Relaxed structures: YBO2Se

A uniaxial stress strained YBO2Se along [010]. Positive strain is tensile. The atoms and the rest of the lattice relaxed, so that the only stress is the imposed one.

YBO2Se (Cmc21), relaxed in PBEsol (VASP):
{"group": "Cmc2_1", "cell": {"a": 5.579, "b": 16.435, "c": 4.166}, "sites": [["B", "4a", 0, 0.0407, 0.9111], ["O", "4a", 0, 0.0321, 0.578], ["O", "4a", 0, 0.117, 0.0162], ["Se", "4a", 0, 0.3093, 0.0082], ["Y", "4a", 0, 0.1809, 0.5002]]}

YBO2Se (Cmc21), relaxed in SG4 (VASP):
{"group": "Cmc2_1", "cell": {"a": 5.581, "b": 16.466, "c": 4.16}, "sites": [["B", "4a", 0, 0.0406, 0.9111], ["O", "4a", 0, 0.0319, 0.5783], ["O", "4a", 0, 0.1166, 0.0161], ["Se", "4a", 0, 0.3089, 0.0079], ["Y", "4a", 0, 0.181, 0.5002]]}

YBO2Se (Cmc21), relaxed in AM05 (SIESTA):
{"group": "Cmc2_1", "cell": {"a": 5.569, "b": 16.544, "c": 4.173}, "sites": [["B", "4a", 0, 0.0405, 0.9105], ["O", "4a", 0, 0.0323, 0.577], ["O", "4a", 0, 0.1166, 0.0169], ["Se", "4a", 0, 0.3083, 0.0093], ["Y", "4a", 0, 0.1807, 0.4999]]}

YBO2Se (Cmc21), -1.2% uniaxial strain along [010], relaxed in HSE06 (VASP):
{"group": "Cmc2_1", "cell": {"a": 5.634, "b": 16.367, "c": 4.179}, "sites": [["B", "4a", 0, 0.0405, 0.912], ["O", "4a", 0, 0.0316, 0.5816], ["O", "4a", 0, 0.1167, 0.0152], ["Se", "4a", 0, 0.3104, 0.0061], ["Y", "4a", 0, 0.1811, 0.4988]]}

YBO2Se (Cmc21), -1.2% uniaxial strain along [010], relaxed in PBEsol (VASP):
{"group": "Cmc2_1", "cell": {"a": 5.589, "b": 16.238, "c": 4.173}, "sites": [["B", "4a", 0, 0.041, 0.9109], ["O", "4a", 0, 0.0325, 0.5784], ["O", "4a", 0, 0.1181, 0.0162], ["Se", "4a", 0, 0.3116, 0.0079], ["Y", "4a", 0, 0.182, 0.5003]]}

YBO2Se (Cmc21), -1.2% uniaxial strain along [010], relaxed in r2SCAN (VASP):
{"group": "Cmc2_1", "cell": {"a": 5.642, "b": 16.279, "c": 4.19}, "sites": [["B", "4a", 0, 0.0408, 0.9117], ["O", "4a", 0, 0.0319, 0.5809], ["O", "4a", 0, 0.1175, 0.0152], ["Se", "4a", 0, 0.3125, 0.0068], ["Y", "4a", 0, 0.1818, 0.4991]]}

YBO2Se (Cmc21), -1.2% uniaxial strain along [010], relaxed in SG4 (VASP):
{"group": "Cmc2_1", "cell": {"a": 5.591, "b": 16.267, "c": 4.167}, "sites": [["B", "4a", 0, 0.0409, 0.911], ["O", "4a", 0, 0.0323, 0.5786], ["O", "4a", 0, 0.1178, 0.0161], ["Se", "4a", 0, 0.3111, 0.0077], ["Y", "4a", 0, 0.1821, 0.5003]]}

YBO2Se (Cmc21), -1.2% uniaxial strain along [010], relaxed in AM05 (SIESTA):
{"group": "Cmc2_1", "cell": {"a": 5.58, "b": 16.344, "c": 4.181}, "sites": [["B", "4a", 0, 0.0408, 0.9103], ["O", "4a", 0, 0.0326, 0.5773], ["O", "4a", 0, 0.1177, 0.0169], ["Se", "4a", 0, 0.3106, 0.0091], ["Y", "4a", 0, 0.1818, 0.5001]]}

YBO2Se (Cmc21), +1.2% uniaxial strain along [010], relaxed in HSE06 (VASP):
{"group": "Cmc2_1", "cell": {"a": 5.611, "b": 16.765, "c": 4.164}, "sites": [["B", "4a", 0, 0.0399, 0.9124], ["O", "4a", 0, 0.0308, 0.5812], ["O", "4a", 0, 0.1145, 0.0152], ["Se", "4a", 0, 0.3061, 0.0064], ["Y", "4a", 0, 0.1791, 0.4986]]}

YBO2Se (Cmc21), +1.2% uniaxial strain along [010], relaxed in PBEsol (VASP):
{"group": "Cmc2_1", "cell": {"a": 5.569, "b": 16.632, "c": 4.158}, "sites": [["B", "4a", 0, 0.0404, 0.9113], ["O", "4a", 0, 0.0318, 0.5778], ["O", "4a", 0, 0.1159, 0.0162], ["Se", "4a", 0, 0.3072, 0.0083], ["Y", "4a", 0, 0.1799, 0.5001]]}

YBO2Se (Cmc21), +1.2% uniaxial strain along [010], relaxed in r2SCAN (VASP):
{"group": "Cmc2_1", "cell": {"a": 5.62, "b": 16.675, "c": 4.176}, "sites": [["B", "4a", 0, 0.0402, 0.9119], ["O", "4a", 0, 0.0312, 0.5804], ["O", "4a", 0, 0.1152, 0.0152], ["Se", "4a", 0, 0.3082, 0.0073], ["Y", "4a", 0, 0.1797, 0.499]]}

YBO2Se (Cmc21), +1.2% uniaxial strain along [010], relaxed in SG4 (VASP):
{"group": "Cmc2_1", "cell": {"a": 5.57, "b": 16.663, "c": 4.152}, "sites": [["B", "4a", 0, 0.0403, 0.9113], ["O", "4a", 0, 0.0315, 0.5782], ["O", "4a", 0, 0.1155, 0.0161], ["Se", "4a", 0, 0.3067, 0.008], ["Y", "4a", 0, 0.18, 0.5001]]}

YBO2Se (Cmc21), +1.2% uniaxial strain along [010], relaxed in AM05 (SIESTA):
{"group": "Cmc2_1", "cell": {"a": 5.557, "b": 16.741, "c": 4.166}, "sites": [["B", "4a", 0, 0.0402, 0.9108], ["O", "4a", 0, 0.0319, 0.5769], ["O", "4a", 0, 0.1155, 0.0169], ["Se", "4a", 0, 0.3061, 0.0094], ["Y", "4a", 0, 0.1797, 0.4997]]}

YBO2Se (Cmc21), +2.4% uniaxial strain along [010], relaxed in HSE06 (VASP):
{"group": "Cmc2_1", "cell": {"a": 5.598, "b": 16.963, "c": 4.158}, "sites": [["B", "4a", 0, 0.0396, 0.9126], ["O", "4a", 0, 0.0304, 0.5811], ["O", "4a", 0, 0.1135, 0.0151], ["Se", "4a", 0, 0.3041, 0.0065], ["Y", "4a", 0, 0.1781, 0.4984]]}

YBO2Se (Cmc21), +2.4% uniaxial strain along [010], relaxed in PBEsol (VASP):
{"group": "Cmc2_1", "cell": {"a": 5.557, "b": 16.829, "c": 4.151}, "sites": [["B", "4a", 0, 0.0401, 0.9115], ["O", "4a", 0, 0.0314, 0.5777], ["O", "4a", 0, 0.1148, 0.0162], ["Se", "4a", 0, 0.3051, 0.0084], ["Y", "4a", 0, 0.1789, 0.5]]}

YBO2Se (Cmc21), +2.4% uniaxial strain along [010], relaxed in r2SCAN (VASP):
{"group": "Cmc2_1", "cell": {"a": 5.608, "b": 16.872, "c": 4.169}, "sites": [["B", "4a", 0, 0.0399, 0.9121], ["O", "4a", 0, 0.0308, 0.5802], ["O", "4a", 0, 0.1142, 0.0152], ["Se", "4a", 0, 0.3062, 0.0074], ["Y", "4a", 0, 0.1787, 0.4988]]}

YBO2Se (Cmc21), +2.4% uniaxial strain along [010], relaxed in SG4 (VASP):
{"group": "Cmc2_1", "cell": {"a": 5.558, "b": 16.86, "c": 4.146}, "sites": [["B", "4a", 0, 0.04, 0.9116], ["O", "4a", 0, 0.0311, 0.5781], ["O", "4a", 0, 0.1145, 0.0161], ["Se", "4a", 0, 0.3046, 0.008], ["Y", "4a", 0, 0.179, 0.5]]}

YBO2Se (Cmc21), +2.4% uniaxial strain along [010], relaxed in AM05 (SIESTA):
{"group": "Cmc2_1", "cell": {"a": 5.544, "b": 16.94, "c": 4.16}, "sites": [["B", "4a", 0, 0.0399, 0.911], ["O", "4a", 0, 0.0315, 0.5768], ["O", "4a", 0, 0.1145, 0.0169], ["Se", "4a", 0, 0.3039, 0.0095], ["Y", "4a", 0, 0.1787, 0.4996]]}

YBO2Se (Cmc21), +2.4% uniaxial strain along [010], other dimensions held, relaxed in HSE06 (VASP):
{"group": "Cmc2_1", "cell": {"a": 5.623, "b": 16.963, "c": 4.172}, "sites": [["B", "4a", 0, 0.0396, 0.9129], ["O", "4a", 0, 0.0304, 0.582], ["O", "4a", 0, 0.1134, 0.0149], ["Se", "4a", 0, 0.3039, 0.006], ["Y", "4a", 0, 0.1781, 0.4979]]}

YBO2Se (Cmc21), +2.4% uniaxial strain along [010], other dimensions held, relaxed in PBEsol (VASP):
{"group": "Cmc2_1", "cell": {"a": 5.579, "b": 16.829, "c": 4.166}, "sites": [["B", "4a", 0, 0.04, 0.9117], ["O", "4a", 0, 0.0313, 0.5787], ["O", "4a", 0, 0.1148, 0.016], ["Se", "4a", 0, 0.3049, 0.0078], ["Y", "4a", 0, 0.1788, 0.4995]]}

YBO2Se (Cmc21), +2.4% uniaxial strain along [010], other dimensions held, relaxed in r2SCAN (VASP):
{"group": "Cmc2_1", "cell": {"a": 5.632, "b": 16.872, "c": 4.183}, "sites": [["B", "4a", 0, 0.0398, 0.9123], ["O", "4a", 0, 0.0307, 0.5812], ["O", "4a", 0, 0.1142, 0.015], ["Se", "4a", 0, 0.306, 0.0068], ["Y", "4a", 0, 0.1787, 0.4984]]}

YBO2Se (Cmc21), +2.4% uniaxial strain along [010], other dimensions held, relaxed in SG4 (VASP):
{"group": "Cmc2_1", "cell": {"a": 5.581, "b": 16.86, "c": 4.16}, "sites": [["B", "4a", 0, 0.04, 0.9118], ["O", "4a", 0, 0.0311, 0.579], ["O", "4a", 0, 0.1145, 0.0159], ["Se", "4a", 0, 0.3044, 0.0075], ["Y", "4a", 0, 0.179, 0.4995]]}

YBO2Se (Cmc21), +2.4% uniaxial strain along [010], other dimensions held, relaxed in AM05 (SIESTA):
{"group": "Cmc2_1", "cell": {"a": 5.569, "b": 16.94, "c": 4.173}, "sites": [["B", "4a", 0, 0.0399, 0.9113], ["O", "4a", 0, 0.0314, 0.5778], ["O", "4a", 0, 0.1145, 0.0167], ["Se", "4a", 0, 0.3038, 0.0088], ["Y", "4a", 0, 0.1787, 0.499]]}
